Relaxed structures: Sb2S3

In Sb2S3, a fraction x of the Sb atoms was replaced by P. Every composition used one cell of 20 atoms with 8 of these sites, and the atoms and the lattice relaxed.

Sb2S3 (Pnma), relaxed in r2SCAN+D3(BJ) (VASP):
{"group": "Pnma", "cell": {"a": 11.436, "b": 3.834, "c": 11.164}, "sites": [["S", "4c", 0.0496, 0.25, 0.377], ["S", "4c", 0.1241, 0.75, 0.9394], ["S", "4c", 0.2052, 0.25, 0.6909], ["Sb", "4c", 0.0283, 0.25, 0.8264], ["Sb", "4c", 0.1482, 0.75, 0.5345]]}

Sb7PS12 (Pm), unstable to distortion according to a learned potential, relaxed in rev-vdW-DF2 (VASP):
{"group": "Pm", "cell": {"a": 11.076, "b": 3.809, "c": 11.277, "beta": 90.51}, "sites": [["P", "1a", 0.0301, 0, 0.8788], ["S", "1a", 0.0233, 0, 0.3787], ["S", "1a", 0.0911, 0, 0.7019], ["S", "1a", 0.3386, 0, 0.2034], ["S", "1a", 0.3984, 0, 0.8826], ["S", "1a", 0.6578, 0, 0.0397], ["S", "1a", 0.7619, 0, 0.5416], ["S", "1b", 0.1467, 0.5, 0.9414], ["S", "1b", 0.273, 0.5, 0.4633], ["S", "1b", 0.5251, 0.5, 0.6349], ["S", "1b", 0.5936, 0.5, 0.3042], ["S", "1b", 0.838, 0.5, 0.8035], ["S", "1b", 0.9115, 0.5, 0.1179], ["Sb", "1a", 0.435, 0, 0.4071], ["Sb", "1a", 0.6518, 0, 0.7416], ["Sb", "1a", 0.8015, 0, 0.2226], ["Sb", "1b", 0.1392, 0.5, 0.2749], ["Sb", "1b", 0.3071, 0.5, 0.7609], ["Sb", "1b", 0.5008, 0.5, 0.1016], ["Sb", "1b", 0.9201, 0.5, 0.5994]]}

SbPS3 (Pmn21), unstable to distortion according to a learned potential, relaxed in rev-vdW-DF2 (VASP):
{"group": "Pmn2_1", "cell": {"a": 3.616, "b": 11.2, "c": 11.174}, "sites": [["P", "2a", 0, 0.1322, 0.0065], ["P", "2a", 0, 0.3027, 0.6595], ["S", "2a", 0, 0.1018, 0.4066], ["S", "2a", 0, 0.3066, 0.0871], ["S", "2a", 0, 0.468, 0.7576], ["S", "2a", 0, 0.6383, 0.0425], ["S", "2a", 0, 0.7939, 0.3439], ["S", "2a", 0, 0.9375, 0.6335], ["Sb", "2a", 0, 0.5923, 0.4301], ["Sb", "2a", 0, 0.7844, 0.8049]]}

SbP3S6 (Pmc21), unstable to distortion according to a learned potential, relaxed in rev-vdW-DF2 (VASP):
{"group": "Pmc2_1", "cell": {"a": 3.487, "b": 10.858, "c": 11.219}, "sites": [["P", "2a", 0, 0.0786, 0.6865], ["P", "2a", 0, 0.289, 0.3771], ["P", "2b", 0.5, 0.4304, 0.8155], ["S", "2a", 0, 0.0443, 0.0365], ["S", "2a", 0, 0.3124, 0.8807], ["S", "2a", 0, 0.3853, 0.2092], ["S", "2b", 0.5, 0.1392, 0.3113], ["S", "2b", 0.5, 0.1942, 0.6242], ["S", "2b", 0.5, 0.4376, 0.4558], ["Sb", "2b", 0.5, 0.2215, 0.1032]]}

P2S3 (Pnma), unstable to distortion according to a learned potential, relaxed in r2SCAN+D3(BJ) (VASP):
{"group": "Pnma", "cell": {"a": 10.887, "b": 3.328, "c": 11.218}, "sites": [["P", "4c", 0.0599, 0.75, 0.3246], ["P", "4c", 0.1226, 0.25, 0.0439], ["S", "4c", 0.0592, 0.75, 0.8929], ["S", "4c", 0.1346, 0.25, 0.431], ["S", "4c", 0.1935, 0.75, 0.1861]]}

P2S3 (Pnma), unstable to distortion according to a learned potential, relaxed in rev-vdW-DF2 (VASP):
{"group": "Pnma", "cell": {"a": 10.811, "b": 3.369, "c": 10.98}, "sites": [["P", "4c", 0.0575, 0.75, 0.324], ["P", "4c", 0.1264, 0.25, 0.0421], ["S", "4c", 0.0569, 0.75, 0.8867], ["S", "4c", 0.1341, 0.25, 0.4346], ["S", "4c", 0.2003, 0.75, 0.1866]]}
